Crystal record: Sr2NiO2F2 (I4/mmm)

Sr2NiO2F2 was built from Sr2CuO2F2 (I4/mmm) by replacing Cu by Ni.

Method
The geometry is from r2SCAN (our DFT code, 500 eV cutoff) under symmetry constraints. Single-point runs followed with BLYP+SOC (VASP). Values from PBEsol (our DFT code) follow a separate relaxation.

Computing times, on virtual CPUs of a shared AMD EPYC server
Method | k-points | One run
r2SCAN (our DFT code) | 9×9×9 | 66 s on 1 CPU
PBEsol (our DFT code) | 9×9×9 | 42 s on 1 CPU
BLYP+SOC (VASP) | 9×9×9 | not given
r2SCAN (our DFT code, second run) | 9×9×9 | 43 s on 1 CPU
MS-B86bl (VASP) | 9×9×9 | not given
HSE06 (VASP) | 8×8×8 | not given
PBEsol+DMFT (w2dynamics) | 10×10×10 | not given
One run is the wall time to compute the 7-atom cell from scratch, at fixed geometry with those k-points, plus any analysis of its bands, orbitals and charges, which differs between methods. HSE06 (VASP) takes its exact exchange from every second k-point along each axis. DMFT's k-points and times are for primitive cells, which can have fewer atoms, and one run covers its bands and all the iterations of its loop.

r2SCAN tends to overstate a metal's moments. r2SCAN often misses the gap of magnetic compounds like this one. Bulk Sr2NiO2F2 was computed with parallel spins. At its relaxed geometry under PBEsol, the lower of two antiparallel starts ends within 15 meV per magnetic atom, so the true order is left open. That test may not hold for r2SCAN, which finds much larger moments.

Structure
data_Sr2NiO2F2
_symmetry_space_group_name_H-M 'I4/mmm'
_symmetry_Int_Tables_number 139
_cell_length_a 3.912
_cell_length_b 3.912
_cell_length_c 12.944
_cell_angle_alpha 90
_cell_angle_beta 90
_cell_angle_gamma 90
loop_
_atom_site_label
_atom_site_fract_x
_atom_site_fract_y
_atom_site_fract_z
O1 0 0.5 0
F1 0 0.5 0.25
Ni1 0 0 0
Sr1 0 0 0.3654

Properties
Method | Formation energy (eV/atom) | Spin moment per atom (μB) | Volume per atom (Å³) | Bulk modulus (GPa)
r2SCAN | −2.934 | 0.16 | 14.15 | n/a
PBEsol | −2.703 | 0.10 | 13.80 | 102
BLYP+SOC | n/a | 0.10 | n/a | n/a

It has no band gap in r2SCAN, and the states at the Fermi level are mainly Ni d and O p. The machine-learned potential MACE-MPA-0 disagrees on the bulk modulus, giving 69 GPa. The hybrid HSE06 in our DFT code has no result, as its electronic state failed the program's own checks. Dynamical mean-field theory (PBEsol+DMFT in w2dynamics; U = 8.9 eV and J = 0.93 eV on Ni d; a static U of 12 eV on F p and 8 eV on O p) describes the paramagnet at 600 K. Such results depend on U and J, and a gap is typically 0.6 eV off. The paramagnet is an insulator, whose states are 54% Ni d just below the gap and 69% just above. It has a gap of about 2.1 eV and unscreened d moments of up to 1.8 μB.

Stability
At 0 K, r2SCAN finds no imaginary vibration at the zone centre.